Computed properties of B7As2Sb5 (R3m)

This crystal was modelled from Al7As2Sb5 (R3m; itself made from AlSb by substitution) by replacing Al by B.

r2SCAN: meta-GGA DFT, gave the structure
HSE06: hybrid DFT, relaxed for itself
PBEsol: plane-wave DFT, relaxed for itself

Computing times, on virtual CPUs of a shared AMD EPYC server
Method | k-points | One run
r2SCAN | 7×7×7 | 2.5 min on 1 CPU
PBEsol | 7×7×7 | 72 s on 1 CPU
HSE06 | 4×4×4 | 1.9 min on 2 CPUs
One run is the wall time to compute the 14-atom cell from scratch, at fixed geometry with those k-points, plus any analysis of its bands, orbitals and charges, which differs between methods. Semilocal runs correct the energies, forces and stresses of HSE06 for a coarse k-mesh, and a single run's time leaves them out.

Spin-orbit coupling is left out of the properties listed below, though the crystal holds Sb. The HSE06 k-mesh is coarse, which can put its gap about 0.1 eV off.

data_B7As2Sb5
_symmetry_space_group_name_H-M 'R3m'
_symmetry_Int_Tables_number 160
_cell_length_a 3.626
_cell_length_b 3.626
_cell_length_c 62.141
_cell_angle_alpha 90
_cell_angle_beta 90
_cell_angle_gamma 120
loop_
_atom_site_label
_atom_site_fract_x
_atom_site_fract_y
_atom_site_fract_z
B1 0 0 0.003
B2 0 0 0.7134
B3 0 0 0.4294
B4 0 0 0.1398
B5 0 0 0.8556
B6 0 0 0.5713
B7 0 0 0.287
As1 0 0 0.6802
As2 0 0 0.1066
Sb1 0 0 0.3927
Sb2 0 0 0.8192
Sb3 0 0 0.5349
Sb4 0 0 0.2506
Sb5 0 0 0.9663

At 0 K, r2SCAN finds no imaginary vibration at the zone centre. In r2SCAN it is unstable against its elements.

Method | Band gap (eV) | Formation energy (eV/atom) | Volume per atom (Å³) | Bulk modulus (GPa)
r2SCAN | 0.81 | 0.247 | 16.85 | n/a
HSE06 | 1.23 | 0.233 | 16.65 | n/a
PBEsol | 0.58 | 0.300 | 16.60 | 112

In r2SCAN the gap is indirect; the valence edge is mainly B p and Sb p.